MgCdSn2O6 (Pmn21)

The starting structure is that of CdSnO3 (Pnma), with half of the Cd replaced by Mg in one ordered arrangement.

Method
VASP relaxed the cell in PBEsol, with PBE PAW potentials (O, Mg, Cd, Sn_d), a 520 eV cutoff, Gaussian smearing of 0.02 eV. A copy was also relaxed with the machine-learned potential MACE-MPA-0.

Computing times, on virtual CPUs of a shared server
Method | k-points | One run
PBEsol (VASP) | 3×4×4 | 3.3 min on 2 CPUs
MACE-MPA-0 | n/a | under 1 s on 1 CPU
One run is the wall time to compute the 20-atom cell from scratch, at fixed geometry with those k-points, plus any analysis of its bands, orbitals and charges, which differs between methods.

A machine-learned potential finds that this structure, once disturbed, distorts and gains at least 11 meV per atom.

Structure
data_MgCdSn2O6
_symmetry_space_group_name_H-M 'Pmn21'
_symmetry_Int_Tables_number 31
_cell_length_a 7.83
_cell_length_b 5.525
_cell_length_c 5.373
_cell_angle_alpha 90
_cell_angle_beta 90
_cell_angle_gamma 90
loop_
_atom_site_label
_atom_site_fract_x
_atom_site_fract_y
_atom_site_fract_z
O1 0 0.808 0.645
O2 0.3198 0.0711 0.6737
O3 0.1807 0.4536 0.301
O4 0 0.3269 0.8887
Mg1 0 0.6919 0.0199
Cd1 0 0.2058 0.4947
Sn1 0.2506 0.2456 0.0012

Mg has 6 O at 2.09 to 2.45 Å; Cd has 4 O at 2.22 to 2.34 Å; Sn has 6 O at 2.05 to 2.12 Å.

Properties
Method | Band gap (eV) | Formation energy (eV/atom) | Volume per atom (Å³) | Harmonic-mean electron mass (m_e)
PBEsol | 1.56 | −1.814 | 11.62 | 0.211
MACE-MPA-0 | n/a | −1.858 | 11.93 | n/a

In PBEsol the gap is nearly direct; the valence edge is mainly O p; the conduction edge is mainly Sn s and O s.

Stability
At 0 K, MACE-MPA-0 finds it unstable, with imaginary vibration at the zone centre (down to 48i cm⁻¹).